Relaxed structures: Y2Ni4In3

In Y2Ni4In3, every Ni atom was replaced by Co, Rh or Au. Each began in the structure of Y2Ni4In3, and the atoms and the lattice relaxed within its symmetry.

Y2Ni4In3 (P-3m1), unstable to distortion according to a learned potential, relaxed in PBEsol (VASP):
{"group": "P-3m1", "cell": {"a": 4.53, "c": 8.747}, "sites": [["In", "1a", 0, 0, 0], ["In", "2d", "1/3", "2/3", 0.5916], ["Ni", "2c", 0, 0, 0.3675], ["Ni", "2d", "1/3", "2/3", 0.9115], ["Y", "2d", "1/3", "2/3", 0.2158]]}

Y2Ni4In3 (P-3m1), unstable to distortion according to a learned potential, relaxed in vdW-DF3-opt1 (Quantum ESPRESSO):
{"group": "P-3m1", "cell": {"a": 4.532, "c": 8.797}, "sites": [["In", "1a", 0, 0, 0], ["In", "2d", "1/3", "2/3", 0.5927], ["Ni", "2c", 0, 0, 0.3683], ["Ni", "2d", "1/3", "2/3", 0.913], ["Y", "2d", "1/3", "2/3", 0.216]]}

Y2Au4In3 (P-3m1), relaxed in vdW-DF3-opt1 (Quantum ESPRESSO):
{"group": "P-3m1", "cell": {"a": 4.853, "c": 9.384}, "sites": [["Au", "2c", 0, 0, 0.3382], ["Au", "2d", "1/3", "2/3", 0.9028], ["In", "1a", 0, 0, 0], ["In", "2d", "1/3", "2/3", 0.5807], ["Y", "2d", "1/3", "2/3", 0.217]]}

Y2Au4In3 (P-3m1), held on the lattice of Y2Ni4In3, relaxed in PBEsol (VASP):
{"group": "P-3m1", "cell": {"a": 4.53, "c": 8.749}, "sites": [["Au", "2c", 0, 0, 0.3405], ["Au", "2d", "1/3", "2/3", 0.9002], ["In", "1a", 0, 0, 0], ["In", "2d", "1/3", "2/3", 0.5739], ["Y", "2d", "1/3", "2/3", 0.2205]]}
